Relaxed structures: TaNbN2

One point defect at a time was put into TaNbN2: N vacancy (next to 4 Nb and 2 Ta); Nb vacancy. The perfect cell has 32 atoms. Its lattice was held, and the atoms relaxed.

A neutral N vacancy (next to 4 Nb and 2 Ta) in TaNbN2 (Pmma), 32-atom cell, relaxed in PBEsol (VASP):
{"group": "C2/m", "cell": {"a": 10.226, "b": 11.81, "c": 7.534, "beta": 132.74}, "sites": [["N", "2d", 0, 0.5, 0.5], ["N", "4e", 0.25, 0.25, 0], ["N", "4g", 0, 0.1246, 0], ["N", "4g", 0, 0.3733, 0], ["N", "4h", 0, 0.2522, 0.5], ["N", "4i", 0.2472, 0, 0.9952], ["N", "8j", 0.2475, 0.3741, 0.4997], ["Nb", "8j", 0.0385, 0.1257, 0.7437], ["Nb", "8j", 0.044, 0.3756, 0.752], ["Ta", "4i", 0.2072, 0, 0.2494], ["Ta", "4i", 0.2075, 0.5, 0.2533], ["Ta", "8j", 0.2098, 0.2507, 0.2499]]}

A neutral Nb vacancy in TaNbN2 (Pmma), 32-atom cell, relaxed in PBEsol (VASP):
{"group": "Fmm2", "cell": {"a": 11.066, "b": 11.81, "c": 10.226}, "sites": [["N", "8d", 0.1253, 0, 0.2483], ["N", "8d", 0.1277, 0, 0.7582], ["N", "16e", 0.1245, 0.2491, 0.2485], ["N", "16e", 0.1261, 0.1239, 0.0007], ["N", "16e", 0.1262, 0.1299, 0.4977], ["Nb", "4a", 0, 0, 0.0833], ["Nb", "8b", 0.25, 0.25, 0.4157], ["Nb", "8c", 0, 0.2491, 0.5809], ["Nb", "8d", 0.2436, 0, 0.4186], ["Ta", "8c", 0, 0.1223, 0.8328], ["Ta", "8c", 0, 0.1254, 0.3383], ["Ta", "16e", 0.2446, 0.1241, 0.6652]]}
